Crystal record: Er5Co6In11 (Cmmm)

The starting structure is that of Pr5Ni6In11 (Cmmm), with Pr replaced by Er, and Ni replaced by Co.

Method
VASP relaxed the atoms and the lattice in PBE, with PBE PAW potentials (Co, In_d, Er_3), a 520 eV cutoff, Gaussian smearing of 0.1 eV and 3×3×6 k-points along the computed cell's own vectors. The spins are collinear and spin–orbit coupling is left out, so no moment has an orbital part. An atom's moment is the part within a sphere round it, so the atoms' moments needn't add up to the cell's. In a test, such moments on V to Ni lay typically 0.2 to 0.4 μB from measured ordered moments. In a test, a search of spin orders like the one below ended with antiparallel spins for three in four known antiferromagnets, and with parallel ones for seven in eight ferromagnets.

Computing times, on virtual CPUs of a shared server
Method | k-points | Work | Runs | Total CPU time
PBE (VASP) | 3×3×6 | 1 cell of 22 atoms, relaxed | 9 | 29 h
A total includes any relaxation, mostly from another method's geometry, and further runs for band edges, spin states, other properties or references, whose cells and meshes can differ.

The 4f electrons of Er are frozen in the core, as in Er³⁺, so no computed moment includes theirs. By Hund's rules the free ion has 9 μB, from spin and orbit together, and a crystal's field can lower that. The PBE formation energy is against the pure elements, each relaxed by the same method, and has no fitted corrections. In a test on known compounds, such values lay typically 0.05 eV per atom from measured enthalpies, and over 0.18 in one case of ten. It doesn't show whether the crystal is stable against other compounds.

Structure
The crystal is orthorhombic (Cmmm). Its 22-atom cell in fractional coordinates:
a, b, c = 10.268, 10.268, 4.283 Å; α, β, γ = 90°, 90°, 89.95°
Co 0.8992 0.1008 0.5
Co 0.5559 0.2864 0
Co 0.4441 0.7136 0
Co 0.1008 0.8992 0.5
Co 0.7136 0.4441 0
Co 0.2864 0.5559 0
In 0.3029 0.3029 0
In 0.6971 0.6971 0
In 0.7217 0.2783 0.5
In 0.8518 0.5376 0.5
In 0.1538 0.1538 0.5
In 0.8462 0.8462 0.5
In 0.1482 0.4624 0.5
In 0.2783 0.7217 0.5
In 0.5376 0.8518 0.5
In 0 0 0
In 0.4624 0.1482 0.5
Er 0.0493 0.6953 0
Er 0.3047 0.9507 0
Er 0.6953 0.0493 0
Er 0.9507 0.3047 0
Er 0.5 0.5 0.5

Spin moments in μB, without the 4f electrons of Er, in the same order of atoms:
PBE: 0.00 −0.66 0.66 0.00 −0.66 0.66 0.00 0.00 0.01 0.02 0.00 0.00 −0.02 −0.01 −0.02 0.00 0.02 −0.04 −0.04 0.04 0.04 0.00

Results
Property | Method and value
Net spin moment of the 22-atom cell, without the 4f electrons of Er | PBE gives 0.00 μB
Formation energy | PBE gives −0.261 eV/atom
Volume | PBE gives 20.53 Å³ per atom

In PBE the state given has antiparallel spins that cancel, and no gap or one of under 0.1 eV. Its spins started with sizes of 2.5 μB on some of the Co. The crystal was first relaxed from a start with parallel spins, and two other patterns of signs were then tried at that geometry. The lower lay 5 meV per atom of Co below the first state, so it was relaxed in its turn and is the one given. The first had parallel spins, with a net moment of 1.55 μB for this cell. So small a difference leaves the true order open. The relaxation kept the symmetry of the atoms and their starting spins. Any distortions of under 0.02 Å were then averaged out.